Relaxed structures: Mo3WS8

One point defect at a time was put into Mo3WS8: S vacancy (site 2 of 4); S vacancy (site 3 of 4); Mo interstitial. The perfect cell has 24 atoms. Its lattice was held, and the atoms relaxed.

A neutral S vacancy (site 3 of 4) in Mo3WS8 (Imm2), 24-atom cell, relaxed in r2SCAN+D3(BJ):
23
Lattice="-3.1685 -5.488 0 -3.1697 5.4887 0 -3.1691 0.0004 -12.3613" pbc="T T T"
S -6.362 -3.645 -10.805
S -7.918 -0.944 -10.808
S -4.75 -0.916 -10.812
S -6.31 1.841 -10.808
Mo -6.298 -1.82 -9.258
W -7.931 0.92 -9.26
Mo -4.742 0.876 -9.257
W -6.367 3.676 -9.273
S -6.353 1.835 -7.714
S -3.153 1.82 -7.702
S -4.766 4.584 -7.714
S -4.755 -4.572 -4.657
S -6.337 -1.826 -4.656
S -3.173 -1.826 -4.656
S -4.755 0.913 -4.656
Mo -3.17 -3.657 -3.103
Mo -4.755 -0.913 -3.099
Mo -1.586 -0.913 -3.103
Mo -3.171 1.831 -3.103
S -3.169 -1.829 -1.548
S -4.756 0.918 -1.547
S -1.586 0.916 -1.549
S -3.172 3.66 -1.547

A neutral S vacancy (site 3 of 4) in Mo3WS8 (Imm2), 24-atom cell, relaxed in rVV10:
23
Lattice="-3.2151 -5.5688 0 -3.2157 5.5691 0 -3.2154 0.0002 -12.4384" pbc="T T T"
S -6.454 -3.7 -10.882
S -8.034 -0.957 -10.886
S -4.82 -0.93 -10.889
S -6.404 1.866 -10.886
Mo -6.39 -1.847 -9.311
W -8.047 0.933 -9.313
Mo -4.812 0.887 -9.311
W -6.461 3.73 -9.327
S -3.2 1.847 -7.733
S -6.445 1.861 -7.745
S -4.835 4.65 -7.745
S -4.824 -4.639 -4.701
S -6.429 -1.853 -4.7
S -3.219 -1.853 -4.7
S -4.824 0.927 -4.7
Mo -3.217 -3.711 -3.125
Mo -4.824 -0.927 -3.121
Mo -1.609 -0.927 -3.125
Mo -3.217 1.858 -3.125
S -3.215 -1.855 -1.547
S -4.825 0.931 -1.546
S -1.609 0.93 -1.548
S -3.218 3.714 -1.546
